Relaxed structures: CuBiS2

Films of CuBiS2 with (100) faces were cut to different thicknesses. Each has the bulk's composition, and bare surfaces. The in-plane lattice was held at the bulk's, and all atoms relaxed.

The (100) surface of CuBiS2 (Pnma), 6.2 Å film, relaxed in PBEsol:
16
Lattice="3.8786 0 0 0 14.1801 0 0 0 17.6934" pbc="T T F"
S 0.97 4.3 6.948
S 2.909 11.368 7.017
Bi 2.909 6.111 7.324
Bi 0.97 13.182 7.316
S 2.909 1.27 7.827
S 0.97 8.376 7.813
Cu 0.97 2.441 8.253
Cu 2.909 9.523 8.362
Cu 0.97 4.658 9.332
Cu 2.909 11.739 9.44
S 2.909 5.804 9.881
S 0.97 12.91 9.866
Bi 2.909 0.998 10.378
Bi 0.97 8.069 10.37
S 0.97 2.812 10.676
S 2.909 9.88 10.745

The (100) surface of CuBiS2 (Pnma), 9.2 Å film, relaxed in PBEsol:
24
Lattice="3.8786 0 0 0 14.1801 0 0 0 20.7758" pbc="T T F"
S 2.909 11.481 6.474
Bi 2.909 6.314 6.733
Bi 0.97 13.115 7.25
S 0.97 8.177 7.416
Cu 2.909 9.678 7.707
S 2.909 1.42 7.766
Cu 0.97 2.546 7.842
S 0.97 4.749 7.85
S 0.97 12.736 9.828
S 2.909 9.695 9.931
Cu 0.97 4.731 10.1
Bi 2.909 0.827 10.379
Bi 0.97 7.917 10.397
Cu 2.909 11.821 10.676
S 0.97 2.605 10.845
S 2.909 5.646 10.948
Cu 2.909 9.636 12.933
S 2.909 11.84 12.926
S 0.97 8.511 13.01
Cu 0.97 2.588 13.069
S 2.909 1.087 13.36
Bi 2.909 6.025 13.526
Bi 0.97 13.404 14.043
S 0.97 4.391 14.302

The (100) surface of CuBiS2 (Pnma), 12.3 Å film, relaxed in PBEsol:
32
Lattice="3.8786 0 0 0 14.1801 0 0 0 23.8582" pbc="T T F"
S 0.97 8.496 6.438
S 2.909 11.462 6.544
Bi 2.909 6.513 6.707
Bi 0.97 13.108 7.17
Cu 2.909 9.267 7.434
S 2.909 1.747 8
Cu 0.97 2.932 8.133
S 0.97 5.149 8.079
S 2.909 9.64 9.672
S 0.97 12.795 9.721
Cu 0.97 4.657 10.308
Bi 0.97 7.915 10.274
Bi 2.909 0.907 10.421
Cu 2.909 11.764 10.428
S 2.909 5.708 11.041
S 0.97 2.595 11.182
S 2.909 11.586 12.677
S 0.97 8.472 12.817
Cu 0.97 2.416 13.43
Bi 0.97 13.274 13.437
Bi 2.909 6.265 13.585
Cu 2.909 9.523 13.55
S 2.909 1.385 14.137
S 0.97 4.54 14.186
Cu 2.909 11.248 15.725
S 2.909 9.032 15.78
S 0.97 12.433 15.859
Cu 0.97 4.913 16.424
Bi 2.909 1.072 16.688
Bi 0.97 7.668 17.151
S 0.97 2.718 17.314
S 2.909 5.685 17.42

The (100) surface of CuBiS2 (Pnma), 15.4 Å film, relaxed in PBEsol:
40
Lattice="3.8786 0 0 0 14.1801 0 0 0 26.9406" pbc="T T F"
S 0.97 8.442 6.449
S 2.909 11.399 6.533
Bi 2.909 6.461 6.727
Bi 0.97 13.049 7.154
Cu 2.909 9.219 7.446
S 2.909 1.703 7.991
Cu 0.97 2.879 8.139
S 0.97 5.097 8.103
S 2.909 9.588 9.687
S 0.97 12.733 9.699
Cu 0.97 4.586 10.329
Bi 0.97 7.857 10.256
Bi 2.909 0.847 10.409
Cu 2.909 11.725 10.446
S 2.909 5.631 11.055
S 0.97 2.522 11.205
S 2.909 11.546 12.687
S 0.97 8.393 12.804
Bi 0.97 13.261 13.357
Cu 0.97 2.344 13.46
Cu 2.909 9.434 13.48
Bi 2.909 6.171 13.584
S 2.909 1.303 14.137
S 0.97 4.456 14.253
S 2.909 9.612 15.736
S 0.97 12.721 15.886
Cu 0.97 4.635 16.495
Bi 0.97 7.937 16.531
Cu 2.909 11.676 16.612
Bi 2.909 0.767 16.684
S 2.909 5.642 17.242
S 0.97 2.498 17.253
Cu 2.909 9.969 18.802
S 2.909 12.187 18.838
S 0.97 8.793 18.95
Cu 0.97 2.129 19.495
Bi 2.909 5.959 19.786
Bi 0.97 13.551 20.214
S 0.97 4.308 20.407
S 2.909 1.351 20.492
